Relaxed structures: La2ZnRhO6

Films of La2ZnRhO6 with (010) faces were cut to different thicknesses. Each has the bulk's composition, and bare surfaces. The in-plane lattice was held at the bulk's, and all atoms relaxed.

La2ZnRhO6 (P21/c), spin-polarized, relaxed in r2SCAN:
{"group": "P2_1/c", "cell": {"a": 5.585, "b": 5.671, "c": 9.613, "beta": 125.11}, "sites": [["La", "4e", 0.237, 0.0471, 0.7486], ["O", "4e", 0.1606, 0.2065, 0.4528], ["O", "4e", 0.2571, 0.7152, 0.4559], ["O", "4e", 0.3393, 0.0186, 0.2549], ["Rh", "2d", 0.5, 0, 0.5], ["Zn", "2a", 0, 0, 0]]}

La2ZnRhO6 (P21/c), spin-polarized, relaxed in PBEsol:
{"group": "P2_1/c", "cell": {"a": 5.515, "b": 5.667, "c": 9.577, "beta": 125.11}, "sites": [["La", "4e", 0.2617, 0.0533, 0.7496], ["O", "4e", 0.1666, 0.0212, 0.2538], ["O", "4e", 0.2544, 0.7009, 0.0462], ["O", "4e", 0.3505, 0.2109, 0.0472], ["Rh", "2d", 0.5, 0, 0.5], ["Zn", "2a", 0, 0, 0]]}

The (010) surface of La2ZnRhO6 (P21/c), 5.7 Å film, spin-polarized, relaxed in r2SCAN:
20
Lattice="5.5859 0.0218 0 0.0245 7.8644 0 0 0 18.2237" pbc="T T F"
O 1.128 7.75 6.694
O 0.912 4.054 6.791
La 0.208 2.005 7.603
Rh 2.755 7.828 7.704
O 2.578 1.966 7.816
Zn 2.606 4.029 7.759
O 3.237 5.904 7.82
La 0.129 5.901 7.903
O 4.464 0.263 8.641
O 4.464 3.642 8.903
O 1.683 7.563 9.32
O 1.683 4.184 9.582
La 2.909 1.979 10.321
O 0.431 1.961 10.404
O 5.383 5.909 10.408
Zn 5.386 0.108 10.465
Rh 5.536 3.907 10.52
La 3.014 5.948 10.621
O 3.692 0.132 11.433
O 3.908 3.828 11.53

The (010) surface of La2ZnRhO6 (P21/c), 5.7 Å film, spin-polarized, relaxed in PBEsol:
20
Lattice="5.5152 -0.0002 0 -0.0065 7.8346 0 0 0 18.2237" pbc="T T F"
O 1.065 7.715 6.703
O 0.868 4.037 6.797
La 0.208 1.989 7.61
Zn 2.562 4.008 7.739
Rh 2.681 7.795 7.746
O 2.552 1.965 7.824
La 0.114 5.883 7.916
O 3.173 5.861 7.899
O 4.412 0.234 8.622
O 4.39 3.603 8.883
O 1.629 7.52 9.341
O 1.651 4.151 9.602
O 0.418 1.943 10.324
La 2.875 1.966 10.307
O 5.307 5.882 10.4
Zn 5.323 0.09 10.484
Rh 5.442 3.877 10.477
La 2.962 5.907 10.614
O 3.629 0.12 11.426
O 3.826 3.798 11.52

The (010) surface of La2ZnRhO6 (P21/c), 8.5 Å film, spin-polarized, relaxed in r2SCAN:
30
Lattice="5.5859 0.0218 0 0.0245 7.8644 0 0 0 21.0568" pbc="T T F"
O 1.064 7.745 6.73
O 0.843 4.062 6.798
La 0.117 2.012 7.586
O 3.241 5.93 7.573
Zn 2.592 4.065 7.686
Rh 2.718 7.814 7.69
O 2.488 1.964 7.802
La 0.03 5.885 7.947
O 4.384 0.303 8.803
O 4.432 3.649 8.897
O 1.742 7.555 9.354
O 1.616 4.284 9.461
La 2.864 1.988 10.228
Zn 0 0 10.528
O 0.457 1.954 10.498
Rh 0.012 3.932 10.528
O 5.154 5.932 10.558
La 2.746 5.898 10.828
O 3.994 3.602 11.596
O 3.869 0.332 11.703
O 1.178 4.237 12.16
O 1.227 7.584 12.254
La 5.581 2.001 13.11
O 3.123 5.922 13.255
Rh 2.893 0.072 13.367
Zn 3.018 3.821 13.371
O 2.37 1.956 13.484
La 5.494 5.874 13.471
O 4.547 0.141 14.327
O 4.767 3.825 14.259

The (010) surface of La2ZnRhO6 (P21/c), 8.5 Å film, spin-polarized, relaxed in PBEsol:
30
Lattice="5.5152 -0.0002 0 -0.0065 7.8346 0 0 0 21.0568" pbc="T T F"
O 1.017 7.692 6.747
O 0.842 4.035 6.799
La 0.106 1.998 7.534
O 3.214 5.907 7.538
Zn 2.573 4.046 7.702
Rh 2.665 7.765 7.714
O 2.45 1.926 7.785
La 0.031 5.839 7.973
O 4.354 0.3 8.8
O 4.376 3.58 8.862
O 1.705 7.504 9.373
O 1.634 4.248 9.486
La 2.837 1.983 10.186
Zn 0 0 10.528
O 0.449 1.962 10.543
Rh -0.003 3.917 10.528
O 5.059 5.872 10.514
La 2.672 5.852 10.871
O 3.874 3.586 11.571
O 3.804 0.33 11.683
O 1.133 4.255 12.195
O 1.154 7.534 12.257
La 5.478 1.995 13.084
Rh 2.844 0.069 13.343
O 3.059 5.909 13.272
Zn 2.935 3.788 13.354
O 2.295 1.927 13.519
La 5.402 5.837 13.523
O 4.492 0.142 14.31
O 4.667 3.799 14.258

The (010) surface of La2ZnRhO6 (P21/c), 11.3 Å film, spin-polarized, relaxed in r2SCAN:
40
Lattice="5.5859 0.0218 0 0.0245 7.8644 0 0 0 23.8899" pbc="T T F"
O 1.096 7.747 6.732
O 0.882 4.051 6.809
La 0.151 2.004 7.576
O 3.267 5.926 7.557
Zn 2.62 4.06 7.718
Rh 2.751 7.81 7.696
O 2.508 1.954 7.822
La 0.062 5.892 7.927
O 4.422 0.311 8.775
O 4.435 3.615 8.918
O 1.799 7.55 9.371
O 1.637 4.286 9.488
La 2.906 1.974 10.26
O 5.151 5.927 10.412
O 0.487 1.951 10.531
Rh 0.012 3.939 10.524
Zn 5.597 7.869 10.496
La 2.82 5.888 10.857
O 3.92 0.345 11.736
O 4.022 3.604 11.698
O 1.139 4.267 12.154
O 1.241 7.526 12.192
La 0.014 1.945 13.033
Rh 2.793 0.018 13.366
Zn 2.792 3.926 13.394
O 3.292 5.894 13.359
O 2.346 1.984 13.477
La 0.125 5.895 13.63
O 4.418 0.365 14.402
O 4.579 3.628 14.518
O 1.655 7.536 14.971
O 1.642 4.232 15.115
La 2.842 1.971 15.963
O 5.313 5.897 16.067
Zn 5.4 0.139 16.172
Rh 5.532 3.889 16.194
O 0.461 1.983 16.333
La 2.956 5.947 16.314
O 3.662 0.13 17.081
O 3.877 3.826 17.158

The (010) surface of La2ZnRhO6 (P21/c), 11.3 Å film, spin-polarized, relaxed in PBEsol:
40
Lattice="5.5152 -0.0002 0 -0.0065 7.8346 0 0 0 23.8899" pbc="T T F"
O 1.039 7.697 6.749
O 0.89 4.023 6.807
O 3.237 5.915 7.492
La 0.138 1.998 7.551
Zn 2.606 4.048 7.741
Rh 2.685 7.758 7.722
O 2.466 1.905 7.816
La 0.063 5.837 7.941
O 4.382 0.294 8.776
O 4.363 3.57 8.858
O 1.744 7.497 9.388
O 1.645 4.282 9.505
La 2.874 1.977 10.22
O 5.038 5.861 10.396
O 0.465 1.973 10.511
Rh 5.501 3.934 10.524
Zn 5.483 7.813 10.497
La 2.726 5.863 10.914
O 3.84 0.358 11.719
O 3.896 3.576 11.687
O 1.079 4.275 12.171
O 1.135 7.494 12.203
La 5.487 1.946 12.976
Rh 2.746 0.017 13.366
Zn 2.729 3.895 13.393
O 3.22 5.89 13.379
O 2.283 1.944 13.494
La 0.113 5.895 13.67
O 4.405 0.365 14.385
O 4.505 3.58 14.501
O 1.602 7.487 15.032
O 1.621 4.211 15.114
La 2.823 1.92 15.949
Zn 5.366 0.131 16.149
O 5.221 5.822 16.074
Rh 5.446 3.841 16.168
La 2.892 5.915 16.339
O 0.483 1.998 16.398
O 3.651 0.105 17.083
O 3.8 3.78 17.14
